Ba3Sr3Ge2S2 (P-4m2)

Ba3Sr3Ge2S2 was derived from Ba3Sr3Pb2O2 (P-4m2; itself made from Ba3PbO by substitution) by replacing O by S, then replacing Pb by Ge.

GPAW relaxed the cell in PBE, with GPAW's PBE PAW data sets, plane waves to 550 eV, Gaussian smearing of 0.02 eV. That geometry also served for the hybrid PBE0 (VASP). A copy was also relaxed with the machine-learned potential PET-OMat-S and PBEsol (VASP).

Computing times, on virtual CPUs of a shared server
Method | k-points | One run
PBE (GPAW) | 4×4×2 | 3 min on 2 CPUs
PBEsol (VASP) | 4×4×2 | not given
PBE0 (VASP) | 3×3×1 | not given
PET-OMat-S | n/a | under 1 s on 1 CPU
One run is the wall time to compute the 10-atom cell from scratch, at fixed geometry with those k-points, plus any analysis of its bands, orbitals and charges, which differs between methods.

A machine-learned potential finds that this structure, once disturbed, distorts and gains at least 255 meV per atom. The formation energy's elemental references include the S8 molecule.

Property | PBE | PBE0 | PET-OMat-S | PBEsol
Band gap (eV) | 0.00 | 0.57 | n/a | 0.00
Formation energy (eV/atom) | −0.845 | n/a | −0.838 | −0.855
Volume per atom (Å³) | 38.82 | n/a | 38.94 | 36.86

It has no band gap in PBE.

At 0 K, PET-OMat-S finds it unstable, with imaginary vibration at the zone centre (down to 50i cm⁻¹).

The crystal is tetragonal (P-4m2). Its primitive cell in fractional coordinates:
a, b, c = 5.745, 5.745, 11.764 Å; α, β, γ = 90°, 90°, 90°
S 0.5 0.5 0.2605
S 0.5 0.5 0.7395
Sr 0.5 0 0.2917
Sr 0 0.5 0.7083
Sr 0.5 0.5 0.5
Ba 0 0.5 0.2112
Ba 0.5 0.5 0
Ba 0.5 0 0.7888
Ge 0 0 0
Ge 0 0 0.5